Relaxed structures: SnAs

Films of SnAs with (110) faces were cut to different thicknesses. Each has the bulk's composition, and bare surfaces. The in-plane lattice was held at the bulk's, and all atoms relaxed.

The (110) surface of SnAs (Fm-3m), 6.1 Å film, relaxed in PBEsol (VASP):
6
Lattice="4.0429 0 0 0 5.7175 0 0 0 17.0406" pbc="T T F"
Sn 2.021 0 6.573
As 2.021 2.859 6.563
As 0 0 8.52
Sn 0 2.859 8.52
Sn 2.021 0 10.467
As 2.021 2.859 10.478

The (110) surface of SnAs (Fm-3m), 8.1 Å film, relaxed in PBEsol (VASP):
8
Lattice="4.0429 0 0 0 5.7175 0 0 0 19.0609" pbc="T T F"
As 2.021 2.859 6.101
Sn 2.021 0 6.857
Sn 0 2.859 7.94
As 0 0 8.66
As 2.021 2.859 10.4
Sn 2.021 0 11.121
Sn 0 2.859 12.204
As 0 0 12.96

The (110) surface of SnAs (Fm-3m), 10.1 Å film, relaxed in PBEsol (VASP):
10
Lattice="4.0429 0 0 0 5.7175 0 0 0 21.0812" pbc="T T F"
As 2.021 2.859 6.482
Sn 2.021 0 6.598
Sn 0 2.859 8.381
As 0 0 8.481
Sn 2.021 0 10.541
As 2.021 2.859 10.541
As 0 0 12.6
Sn 0 2.859 12.7
Sn 2.021 0 14.483
As 2.021 2.859 14.599

The (110) surface of SnAs (Fm-3m), 12.1 Å film, relaxed in PBEsol (VASP):
12
Lattice="4.0429 0 0 0 5.7175 0 0 0 23.1015" pbc="T T F"
As 2.021 2.859 6.509
Sn 2.021 0 6.654
Sn 0 2.859 8.346
As 0 0 8.498
Sn 2.021 0 10.624
As 2.021 2.859 10.566
As 0 0 12.535
Sn 0 2.859 12.478
As 2.021 2.859 14.603
Sn 2.021 0 14.756
Sn 0 2.859 16.448
As 0 0 16.592
